Relaxed structures: In

In pure In, a fraction x of the In atoms was replaced by Ge. Every composition used one cell of 4 atoms, and the atoms and the lattice relaxed.

In (I4/mmm), relaxed in PBEsol (GPAW):
{"group": "I4/mmm", "cell": {"a": 3.875, "c": 3.395}, "sites": [["In", "2a", 0, 0, 0]]}

In (I4/mmm), relaxed in AM05 (VASP):
{"group": "I4/mmm", "cell": {"a": 3.892, "c": 3.415}, "sites": [["In", "2a", 0, 0, 0]]}

In (I4/mmm), relaxed in r2SCAN-L (VASP):
{"group": "I4/mmm", "cell": {"a": 3.966, "c": 3.469}, "sites": [["In", "2a", 0, 0, 0]]}

In3Ge (I4/mmm), unstable to distortion according to a learned potential, relaxed in r2SCAN (VASP):
{"group": "I4/mmm", "cell": {"a": 5.171, "c": 7.364}, "sites": [["Ge", "2a", 0, 0, 0], ["In", "2b", 0, 0, 0.5], ["In", "4d", 0, 0.5, 0.25]]}

In3Ge (I4/mmm), unstable to distortion according to a learned potential, relaxed in PBEsol (GPAW):
{"group": "I4/mmm", "cell": {"a": 5.094, "c": 7.289}, "sites": [["Ge", "2a", 0, 0, 0], ["In", "2b", 0, 0, 0.5], ["In", "4d", 0, 0.5, 0.25]]}

In3Ge (I4/mmm), unstable to distortion according to a learned potential, relaxed in r2SCAN-L (VASP):
{"group": "I4/mmm", "cell": {"a": 5.22, "c": 7.386}, "sites": [["Ge", "2a", 0, 0, 0], ["In", "2b", 0, 0, 0.5], ["In", "4d", 0, 0.5, 0.25]]}

InGe (P4/mmm), relaxed in r2SCAN (VASP):
{"group": "P4/mmm", "cell": {"a": 3.824, "c": 3.063}, "sites": [["Ge", "1a", 0, 0, 0], ["In", "1d", 0.5, 0.5, 0.5]]}

InGe (P4/mmm), relaxed in PBEsol (GPAW):
{"group": "P4/mmm", "cell": {"a": 3.687, "c": 3.183}, "sites": [["Ge", "1a", 0, 0, 0], ["In", "1d", 0.5, 0.5, 0.5]]}

InGe (P4/mmm), relaxed in AM05 (VASP) (doubtful: it relaxed to a cell whose proportions differ from the given one's by over 8%):
{"group": "P4/mmm", "cell": {"a": 3.68, "c": 3.212}, "sites": [["Ge", "1a", 0, 0, 0], ["In", "1d", 0.5, 0.5, 0.5]]}

InGe (P4/mmm), relaxed in r2SCAN-L (VASP):
{"group": "P4/mmm", "cell": {"a": 3.83, "c": 3.104}, "sites": [["Ge", "1a", 0, 0, 0], ["In", "1d", 0.5, 0.5, 0.5]]}

InGe3 (I4/mmm), unstable to distortion according to a learned potential, relaxed in r2SCAN (VASP):
{"group": "I4/mmm", "cell": {"a": 5.291, "c": 5.903}, "sites": [["Ge", "2b", 0, 0, 0.5], ["Ge", "4d", 0, 0.5, 0.25], ["In", "2a", 0, 0, 0]]}

InGe3 (I4/mmm), unstable to distortion according to a learned potential, relaxed in PBEsol (GPAW):
{"group": "I4/mmm", "cell": {"a": 5.208, "c": 5.912}, "sites": [["Ge", "2b", 0, 0, 0.5], ["Ge", "4d", 0, 0.5, 0.25], ["In", "2a", 0, 0, 0]]}

InGe3 (I4/mmm), unstable to distortion according to a learned potential, relaxed in r2SCAN-L (VASP):
{"group": "I4/mmm", "cell": {"a": 5.34, "c": 5.977}, "sites": [["Ge", "2b", 0, 0, 0.5], ["Ge", "4d", 0, 0.5, 0.25], ["In", "2a", 0, 0, 0]]}

Ge (I4/mmm), relaxed in r2SCAN (VASP):
{"group": "I4/mmm", "cell": {"a": 3.454, "c": 3.116}, "sites": [["Ge", "2a", 0, 0, 0]]}

Ge (I4/mmm), relaxed in AM05 (VASP):
{"group": "I4/mmm", "cell": {"a": 3.417, "c": 3.116}, "sites": [["Ge", "2a", 0, 0, 0]]}

Ge (I4/mmm), relaxed in r2SCAN-L (VASP):
{"group": "I4/mmm", "cell": {"a": 3.497, "c": 3.164}, "sites": [["Ge", "2a", 0, 0, 0]]}
